Relaxed structures: InGa3ScAlN6

One point defect at a time was put into InGa3ScAlN6: N vacancy (next to 3 Ga and 1 Sc); N vacancy (next to 3 Ga and 1 In). The perfect cell has 24 atoms. Its lattice was held, and the atoms relaxed.

A neutral N vacancy (next to 3 Ga and 1 Sc) in InGa3ScAlN6 (R3), 24-atom cell, relaxed in r2SCAN (VASP):
23
Lattice="3.8535 3.1146 -2.8607 0 0 -5.7214 -9.1404 6.0539 0" pbc="T T T"
N 2.277 2.709 -7.704
Ga 1.005 4.181 -7.637
Sc -3.265 4.04 -5.721
N 0.507 4.628 -5.721
Al -0.715 6.14 -5.721
N -5.198 6.431 -5.721
In -6.55 8.104 -5.721
N 0.742 1.469 -4.878
Ga -0.41 3.038 -4.856
N -2.315 5.677 -4.865
Ga -3.595 7.152 -4.772
Ga -6.218 5.032 -4.724
N -4.954 3.543 -4.618
Sc 1.161 1.191 -2.861
N -0.597 3.366 -2.861
In -1.958 5.05 -2.861
N -6.634 5.581 -2.861
N -4.048 7.636 -2.861
Al -5.27 9.148 -2.861
N -3.801 4.475 -1.959
Ga -4.938 6.066 -1.947
Ga -1.683 2.009 -1.81
N -0.44 0.513 -1.721

A neutral N vacancy (next to 3 Ga and 1 Sc) in InGa3ScAlN6 (R3), 24-atom cell, relaxed in PBEsol (VASP):
23
Lattice="3.8407 3.1043 -2.8512 0 0 -5.7024 -9.1356 6.0654 0" pbc="T T T"
N 2.256 2.698 -7.683
Ga 0.994 4.173 -7.614
Sc -3.256 4.029 -5.702
N 0.5 4.619 -5.702
Al -0.725 6.134 -5.702
N -5.209 6.444 -5.702
In -6.557 8.113 -5.702
N -2.335 5.67 -4.853
N 0.738 1.471 -4.849
Ga -0.415 3.034 -4.836
Ga -3.605 7.149 -4.757
Ga -6.214 5.041 -4.712
N -4.947 3.56 -4.613
Sc 1.171 1.17 -2.851
N -0.611 3.374 -2.851
In -1.966 5.052 -2.851
N -6.63 5.584 -2.851
N -4.052 7.632 -2.851
Al -5.276 9.147 -2.851
N -3.802 4.485 -1.939
Ga -4.94 6.07 -1.936
Ga -1.68 2.012 -1.805
N -0.435 0.523 -1.724

A neutral N vacancy (next to 3 Ga and 1 In) in InGa3ScAlN6 (R3), 24-atom cell, relaxed in r2SCAN (VASP):
23
Lattice="3.8535 3.1146 -2.8607 0 0 -5.7214 -9.1404 6.0539 0" pbc="T T T"
N 2.299 2.671 -7.633
Ga 1.016 4.114 -7.573
Al -0.021 0.027 -5.721
N -2.037 2.52 -5.721
Sc -3.349 4.143 -5.721
N 0.473 4.669 -5.721
In -6.311 7.808 -5.721
N 0.82 1.476 -4.908
Ga -0.316 3.037 -4.858
N -2.346 5.738 -4.844
Ga -6.315 5.036 -4.692
Ga -3.585 7.243 -4.724
N -5.016 3.58 -4.616
Sc 1.136 1.222 -2.861
Al -4.599 3.063 -2.861
N -0.585 3.352 -2.861
In -1.954 5.045 -2.861
N -6.659 5.611 -2.861
N -4.079 7.674 -2.861
N -3.835 4.535 -1.983
Ga -4.972 6.122 -2.027
Ga -1.675 1.939 -1.872
N -0.459 0.443 -1.763

A neutral N vacancy (next to 3 Ga and 1 In) in InGa3ScAlN6 (R3), 24-atom cell, relaxed in PBEsol (VASP):
23
Lattice="3.8407 3.1043 -2.8512 0 0 -5.7024 -9.1356 6.0654 0" pbc="T T T"
N 2.279 2.659 -7.609
Ga 1.002 4.106 -7.55
Al -0.021 0.026 -5.702
N -2.036 2.52 -5.702
Sc -3.344 4.137 -5.702
N 0.467 4.66 -5.702
In -6.319 7.818 -5.702
N 0.819 1.479 -4.88
Ga -0.322 3.036 -4.838
N -2.365 5.734 -4.83
Ga -6.31 5.044 -4.68
Ga -3.595 7.239 -4.71
N -5.012 3.595 -4.61
Sc 1.143 1.205 -2.851
Al -4.596 3.067 -2.851
N -0.597 3.357 -2.851
In -1.96 5.044 -2.851
N -6.657 5.617 -2.851
N -4.085 7.673 -2.851
N -3.837 4.545 -1.965
Ga -4.973 6.125 -2.016
Ga -1.673 1.943 -1.868
N -0.454 0.45 -1.767
